Crystal record: NaFeS2 (C2/m)

NaFeS2 was modelled from TlFeS2 (C2/m) by replacing Tl by Na.

How was it computed?
Structure relaxed by r2SCAN in our DFT code. Relaxed separately: PBEsol (our DFT code) and MS0 (VASP).

Computing times, on virtual CPUs of a shared AMD EPYC server
Method | k-points | One run
r2SCAN (our DFT code) | 8×8×6 | 80 s on 1 CPU
PBEsol (our DFT code) | 8×8×6 | 44 s on 1 CPU
SCAN (VASP) | 8×8×6 | not given
MS0 (VASP) | 8×8×6 | not given
HSE06 (our DFT code) | 7×7×5 | 61 s on 4 CPUs
PBEsol+DMFT (w2dynamics) | 8×6×8 | not given
One run is the wall time to compute the 8-atom cell from scratch, at fixed geometry with those k-points, plus any analysis of its bands, orbitals and charges, which differs between methods. DMFT's k-points and times are for primitive cells, which can have fewer atoms, and one run covers its bands and all the iterations of its loop.

The cell's proportions changed by 65% as it relaxed. The properties listed below are for a state without spin. A further run found that under PBEsol a magnetic state lies lower, so the missing moment comes from the set-up and isn't that functional's prediction. Bulk NaFeS2 was computed without spin, since parallel spins gain little or nothing in it. At its relaxed geometry under PBEsol, an antiparallel start keeps its moments and ends about 60 meV per magnetic atom lower, so the moment, gap and stability given are not the ground state's. The formation energy's elemental references include the S8 molecule. MS0 is the first meta-GGA “made simple”. The density of states is a broadened average over interpolated bands, and can be 20% or more from the value at the Fermi level itself. A review of the runs doubts the density of states, band gap and volume per atom from MS0 (VASP) and HSE06 (our DFT code), as this method may have relaxed the cell to another structure than the given one.

Where are the atoms?
The crystal is monoclinic (C2/m). Its primitive cell in extended XYZ format, in Å:
8
Lattice="6.7528 -2.5206 0.3776 6.7528 2.5206 0.3776 -3.2581 0 4.2949" pbc="T T T"
S 1.691 0 0.339
S 8.557 0 4.711
S 3.835 0 3.017
S 6.412 0 2.033
Fe 6.753 -1.238 0.378
Fe 6.753 1.238 0.378
Na 0.718 0 3.023
Na 9.529 0 2.027

What is known of its stability?
At 0 K, r2SCAN finds no imaginary vibration at the zone centre.

What does the calculation predict?
Formation energy (eV/atom): r2SCAN gives −0.646, PBEsol gives −0.707, MS0 gives −0.584
Volume per atom (Å³): r2SCAN gives 19.05, PBEsol gives 18.33, MS0 gives 18.61
Bulk modulus (GPa): PBEsol gives 35
Density of states within 0.4 eV of E_F (states/eV per atom): r2SCAN gives 0.61, PBEsol gives 0.60, MS0 gives 0.39
Shear modulus (GPa): PBEsol gives 16

It has no band gap in r2SCAN, and the states at the Fermi level are mainly Fe d and S p. The hybrid HSE06 in our DFT code disagrees on the formation energy, giving −0.331 eV/atom. The hybrid HSE06 in the program VASP has no result, as it failed a test of convergence. The machine-learned potential PET-OMat-S has no result, as it relaxes the crystal to another structure. Dynamical mean-field theory (PBEsol+DMFT in w2dynamics; U = 6.6 eV and J = 0.82 eV on Fe d; a static U of 3 eV on S p) describes the paramagnet at 600 K. Such results depend on U and J, and some true Mott insulators stay metals. The paramagnet is a Fermi liquid. It has a mass enhancement of 1.6 and no large unscreened d moment.